Relaxed structures: Cu6SnMoS8

Biaxial strain was applied to Cu6SnMoS8 in the (001) plane. Positive strain is tensile. Indices refer to the conventional cell of the ordered crystal (Pm). The atoms and the rest of the lattice relaxed, so that the only stress is the imposed one.

Cu6SnMoS8 (Pm), -1% biaxial strain in the (001) plane, relaxed in PBEsol (GPAW):
{"group": "Pm", "cell": {"a": 6.118, "b": 7.379, "c": 6.461, "beta": 90.28}, "sites": [["Cu", "1a", 0.5145, 0, 0.1504], ["Cu", "1b", 0.0031, 0.5, 0.8381], ["Cu", "2c", 0.0092, 0.246, 0.3372], ["Cu", "2c", 0.5072, 0.2448, 0.6735], ["Mo", "1a", 0.9856, 0, 0.8261], ["S", "1a", 0.3498, 0, 0.8316], ["S", "1a", 0.8818, 0, 0.1566], ["S", "1b", 0.3719, 0.5, 0.8161], ["S", "1b", 0.8957, 0.5, 0.1736], ["S", "2c", 0.3772, 0.2284, 0.3442], ["S", "2c", 0.875, 0.2531, 0.6632], ["Sn", "1b", 0.5002, 0.5, 0.1715]]}

Cu6SnMoS8 (Pm), -0.5% biaxial strain in the (001) plane, relaxed in PBEsol (GPAW):
{"group": "Pm", "cell": {"a": 6.149, "b": 7.416, "c": 6.424, "beta": 90.2}, "sites": [["Cu", "1a", 0.515, 0, 0.1509], ["Cu", "1b", 0.0038, 0.5, 0.8376], ["Cu", "2c", 0.0097, 0.2462, 0.3371], ["Cu", "2c", 0.5073, 0.245, 0.6735], ["Mo", "1a", 0.9871, 0, 0.8258], ["S", "1a", 0.3496, 0, 0.8305], ["S", "1a", 0.8815, 0, 0.1578], ["S", "1b", 0.3715, 0.5, 0.8146], ["S", "1b", 0.895, 0.5, 0.1749], ["S", "2c", 0.3765, 0.2288, 0.3428], ["S", "2c", 0.8741, 0.2526, 0.6649], ["Sn", "1b", 0.5009, 0.5, 0.1714]]}

Cu6SnMoS8 (Pm), +0.5% biaxial strain in the (001) plane, relaxed in PBEsol (GPAW):
{"group": "Pm", "cell": {"a": 6.21, "b": 7.491, "c": 6.35, "beta": 90.04}, "sites": [["Cu", "1a", 0.5157, 0, 0.1516], ["Cu", "1b", 0.0055, 0.5, 0.8363], ["Cu", "2c", 0.0108, 0.2466, 0.3367], ["Cu", "2c", 0.5078, 0.2451, 0.6737], ["Mo", "1a", 0.9891, 0, 0.8256], ["S", "1a", 0.3485, 0, 0.8281], ["S", "1a", 0.8804, 0, 0.1607], ["S", "1b", 0.371, 0.5, 0.8117], ["S", "1b", 0.8939, 0.5, 0.1772], ["S", "2c", 0.3754, 0.2294, 0.3401], ["S", "2c", 0.8726, 0.2515, 0.6682], ["Sn", "1b", 0.5024, 0.5, 0.1714]]}

Cu6SnMoS8 (Pm), +1% biaxial strain in the (001) plane, relaxed in PBEsol (GPAW):
{"group": "Pm", "cell": {"a": 6.241, "b": 7.528, "c": 6.313, "beta": 90.03}, "sites": [["Cu", "1a", 0.5161, 0, 0.848], ["Cu", "1b", 0.0063, 0.5, 0.1643], ["Cu", "2c", 0.0114, 0.2468, 0.6635], ["Cu", "2c", 0.508, 0.2451, 0.3261], ["Mo", "1a", 0.9899, 0, 0.1746], ["S", "1a", 0.3478, 0, 0.1729], ["S", "1a", 0.88, 0, 0.8379], ["S", "1b", 0.3708, 0.5, 0.1897], ["S", "1b", 0.8935, 0.5, 0.8217], ["S", "2c", 0.375, 0.2297, 0.6612], ["S", "2c", 0.8718, 0.251, 0.3303], ["Sn", "1b", 0.5031, 0.5, 0.8286]]}

Cu6SnMoS8 (Pm), +1% biaxial strain in the (001) plane, other dimensions held, relaxed in PBEsol (GPAW):
{"group": "Pm", "cell": {"a": 6.241, "b": 7.528, "c": 6.386, "beta": 90.11}, "sites": [["Cu", "1a", 0.5149, 0, 0.154], ["Cu", "1b", 0.0054, 0.5, 0.8364], ["Cu", "2c", 0.0102, 0.2467, 0.3366], ["Cu", "2c", 0.5075, 0.2459, 0.6731], ["Mo", "1a", 0.9912, 0, 0.8256], ["S", "1a", 0.3497, 0, 0.8286], ["S", "1a", 0.8803, 0, 0.1586], ["S", "1b", 0.3711, 0.5, 0.8124], ["S", "1b", 0.8932, 0.5, 0.1767], ["S", "2c", 0.3751, 0.2302, 0.3401], ["S", "2c", 0.873, 0.2501, 0.6684], ["Sn", "1b", 0.5023, 0.5, 0.1713]]}
